Crystal record: BAl2AsSb2 (I-4m2)

BAl2AsSb2 was modelled from GaAl2AsSb2 (I-4m2; itself made from AlSb by substitution) by replacing Ga by B.

How was it computed?
We optimised the atoms and lattice with plane-wave PBEsol in VASP, keeping the symmetry. We then ran the hybrid HSE06 (VASP) on the result. For comparison we relaxed it with the machine-learned potential PET-OMAD-S+D3(BJ).

Computing times, on virtual CPUs of a shared server
Method | k-points | One run
PBEsol (VASP) | 6×6×6 | 39 s on 1 CPU
TPSS (VASP) | 6×6×6 | 93 s on 1 CPU
HSE06 (VASP) | 3×3×3 | 79 s on 1 CPU
PET-OMAD-S+D3(BJ) | n/a | under 1 s on 1 CPU
One run is the wall time to compute the 6-atom cell from scratch, at fixed geometry with those k-points, plus any analysis of its bands, orbitals and charges, which differs between methods.

Where are the atoms?
The crystal is tetragonal (I-4m2). Its primitive cell in POSCAR format:
BAl2AsSb2
1.0
0 -4.0006 0
-4.0006 0 0
2.0003 -2.0003 -8.7133
Al B As Sb
2 1 1 2
Direct
0.6683 0.3317 0.6634
0.3317 0.6683 0.3366
0 0 0
0.75 0.75 0.5
0.0716 0.4284 0.8569
0.4284 0.0716 0.1431

What does the calculation predict?
Property | Method and value
Band gap (eV) | PBEsol gives 0.00, HSE06 gives 0.76
Formation energy (eV/atom) | PBEsol gives 0.073, PET-OMAD-S+D3(BJ) gives 0.105
Volume per atom (Å³) | PBEsol gives 23.24, PET-OMAD-S+D3(BJ) gives 22.43
Bulk modulus (GPa) | PBEsol gives 72, PET-OMAD-S+D3(BJ) gives 72

It has no band gap in PBEsol.

What is known of its stability?
At 0 K, PBEsol finds no imaginary vibration at the zone centre. In PBEsol it is unstable against its elements.